Computed properties of Mo3WSb6 (Cm)

This crystal was derived from Mo2Sb3 (C2/m) by replacing 25% of the Mo by W in an ordered pattern.

How was it computed?
r2SCAN: meta-GGA DFT (VASP), gave the structure
PBEsol: plane-wave DFT (VASP), relaxed for itself
PET-MAD-S 1.6: machine-learned potential, relaxed for itself
SOGGA: plane-wave DFT (VASP), relaxed for itself

Computing times, on virtual CPUs of a shared Intel Xeon server
Method | k-points | One run
r2SCAN (VASP) | 9×9×9 | 3.5 min on 12 CPUs
PBEsol (VASP) | 9×9×9 | 2.4 min on 8 CPUs
SOGGA (VASP) | 9×9×9 | 2.4 min on 8 CPUs
PET-MAD-S 1.6 | n/a | under 1 s on 1 CPU
One run is the wall time to compute the 10-atom cell from scratch, at fixed geometry with those k-points, plus any analysis of its bands, orbitals and charges, which differs between methods.

SOGGA is a GGA for solids, which keeps the gradient expansion to second order. The density of states is a broadened average over interpolated bands, and can be 20% or more from the value at the Fermi level itself.

Where are the atoms?
The crystal is monoclinic, Cm (No. 8), with a = 14.588 Å, b = 3.413 Å, c = 10.490 Å, β = 125.4°. Its sites are W 2a (0.8420, 0, 0.6177); Mo 2a (0.1577, 0, 0.3820), 2a (0.7438, 0, 0.8799), 2a (0.2561, 0, 0.1205); Sb 2a (0.9218, 0, 0.1889), 2a (0.0782, 0, 0.8106), 2a (0.6266, 0, 0.5556), 2a (0.3735, 0, 0.4447), 2a (0.6148, 0, 0.1407), 2a (0.3854, 0, 0.8594).

What is known of its stability?
At 0 K, PET-MAD-S 1.6 finds no imaginary vibration in a supercell of 40 atoms. In r2SCAN it is unstable against its elements.

What does the calculation predict?
Formation energy (eV/atom): r2SCAN gives 0.078, PBEsol gives 0.031, PET-MAD-S 1.6 gives 0.108, SOGGA gives 0.001
Volume per atom (Å³): r2SCAN gives 21.28, PBEsol gives 20.67, PET-MAD-S 1.6 gives 21.37, SOGGA gives 20.37
Bulk modulus (GPa): PET-MAD-S 1.6 gives 92
Density of states within 0.4 eV of E_F (states/eV per atom): r2SCAN gives 0.45, PBEsol gives 0.49, SOGGA gives 0.49

It has no band gap in r2SCAN, and the states at the Fermi level are mainly Mo d.